Crystal record: Cs2AuSbBr6 (P4/mmm)

Cs2AuSbBr6 was derived from Cs2AuSbI6 (P4/mmm; itself made from CsPbI3 by substitution) by replacing I by Br.

The DFT code relaxed the cell in PBEsol, with the DFT code's soft PAW datasets, plane waves to 420 eV, Gaussian smearing of 0.1 eV. A copy was also relaxed with the machine-learned potential PET-MAD-S 1.6 and r2SCAN.

Computing times, on virtual CPUs of a shared Intel Xeon (Granite Rapids) server
Method | k-points | One run
PBEsol | 6×6×3 | 1.8 min on 1 CPU
r2SCAN | 6×6×3 | 49 s on 1 CPU
PET-MAD-S 1.6 | n/a | under 1 s on 1 CPU
One run is the wall time to compute the 10-atom cell from scratch, at fixed geometry with those k-points, plus any analysis of its bands, orbitals and charges, which differs between methods.

A machine-learned potential finds that this structure, once disturbed, distorts and gains at least 56 meV per atom. The density of states is a broadened average over interpolated bands, and can be 20% or more from the value at the Fermi level itself. The formation energy's elemental references include the Br2 molecule.

The crystal is tetragonal (P4/mmm). Its primitive cell in extended XYZ format, in Å:
10
Lattice="5.4909 0 0 0 5.4909 0 0 0 11.3708" pbc="T T T"
Sb 0 0 5.685
Br 0 2.745 0
Br 2.745 0 0
Br 0 0 2.903
Br 0 2.745 5.685
Br 2.745 0 5.685
Br 0 0 8.468
Cs 2.745 2.745 2.487
Cs 2.745 2.745 8.884
Au 0 0 0

Property | Method and value
Formation energy (eV/atom) | PBEsol gives −1.097, PET-MAD-S 1.6 gives −1.230, r2SCAN gives −1.209
Volume per atom (Å³) | PBEsol gives 34.28, PET-MAD-S 1.6 gives 36.26, r2SCAN gives 35.87
Bulk modulus (GPa) | PET-MAD-S 1.6 gives 22
Density of states at E_F (states/eV per atom) | PBEsol gives 0.15, r2SCAN gives 0.16

It has no band gap in PBEsol. With 7×7×4 k-points in place of 6×6×3, PBEsol gives a density of states at E_F of 0.24 states/eV per atom.

At 0 K, PET-MAD-S 1.6 finds it unstable, with imaginary vibration in a supercell of 40 atoms (down to 159i cm⁻¹).